Relaxed structures: Al2CO

In Al2CO, every Al atom was replaced by Sc, Ga or In. Each began in the structure of Al2CO, and the atoms and the lattice relaxed within its symmetry.

Sc2CO (P-6m2), relaxed in PBEsol (VASP):
{"group": "P-6m2", "cell": {"a": 3.771, "c": 4.47}, "sites": [["C", "1e", "2/3", "1/3", 0], ["O", "1b", 0, 0, 0.5], ["Sc", "1a", 0, 0, 0], ["Sc", "1f", "2/3", "1/3", 0.5]]}

Ga2CO (P-6m2), unstable to distortion according to a learned potential, relaxed in PBEsol (VASP):
{"group": "P-6m2", "cell": {"a": 3.49, "c": 4.401}, "sites": [["C", "1e", "2/3", "1/3", 0], ["Ga", "1a", 0, 0, 0], ["Ga", "1f", "2/3", "1/3", 0.5], ["O", "1b", 0, 0, 0.5]]}

In2CO (P-6m2), relaxed in PBEsol (VASP):
{"group": "P-6m2", "cell": {"a": 3.87, "c": 4.73}, "sites": [["C", "1e", "2/3", "1/3", 0], ["In", "1a", 0, 0, 0], ["In", "1f", "2/3", "1/3", 0.5], ["O", "1b", 0, 0, 0.5]]}

Ga2CO (P-6m2), held on the lattice of Al2CO, relaxed in PBEsol (VASP):
{"group": "P-6m2", "cell": {"a": 3.454, "c": 4.066}, "sites": [["C", "1e", "2/3", "1/3", 0], ["Ga", "1a", 0, 0, 0], ["Ga", "1f", "2/3", "1/3", 0.5], ["O", "1b", 0, 0, 0.5]]}
